Computed properties of HfPtNi2Al4 (R3m)

HfPtNi2Al4 was derived from TiPtNi2Al4 (R3m; itself made from NiAl by substitution) by replacing Ti by Hf.

We optimised the atoms and lattice with plane-wave r2SCAN, keeping the symmetry. For comparison we relaxed it with the hybrid HSE06 and the machine-learned potential SevenNet-0.

Computing times, on virtual CPUs of a shared AMD EPYC server
Method | k-points | One run
r2SCAN | 10×10×10 | 2.1 min on 1 CPU
r2SCAN (second run) | 10×10×10 | 88 s on 1 CPU
HSE06 | 8×8×8 | 63 s on 8 CPUs
SevenNet-0 | n/a | under 1 s on 1 CPU
One run is the wall time to compute the 8-atom cell from scratch, at fixed geometry with those k-points, plus any analysis of its bands, orbitals and charges, which differs between methods.

The properties listed below are for a state with no moment on Ni. HSE06 tends to make a metal's bands too wide and its moments too large, so a GGA is often nearer to measurement. The density of states is a broadened average over interpolated bands, and can be 20% or more from the value at the Fermi level itself.

{"space_group": "R3m (No. 160, hexagonal axes)", "abc_angstrom": [4.147, 4.147, 23.559], "angles": [90, 90, 120], "sites": [["Al", "3a", 0, 0, 0.6584], ["Al", "3a", 0, 0, 0.8614], ["Al", "3a", 0, 0, 0.1174], ["Al", "3a", 0, 0, 0.3808], ["Hf", "3a", 0, 0, 0.2561], ["Ni", "3a", 0, 0, 0.9735], ["Ni", "3a", 0, 0, 0.7598], ["Pt", "3a", 0, 0, 0.4927]]}

Formation energy (eV/atom): r2SCAN gives −0.641, HSE06 gives −0.685, SevenNet-0 gives −0.663
Volume per atom (Å³): r2SCAN gives 14.62, HSE06 gives 14.64, SevenNet-0 gives 14.68
Bulk modulus (GPa): SevenNet-0 gives 126
Density of states at E_F (states/eV per atom): r2SCAN gives 0.48, HSE06 gives 0.40

It has no band gap in r2SCAN, and the states at the Fermi level are mainly Ni d, Al p and Hf d. It has none in HSE06 either.

At 0 K, SevenNet-0 finds no imaginary vibration in a supercell of 32 atoms.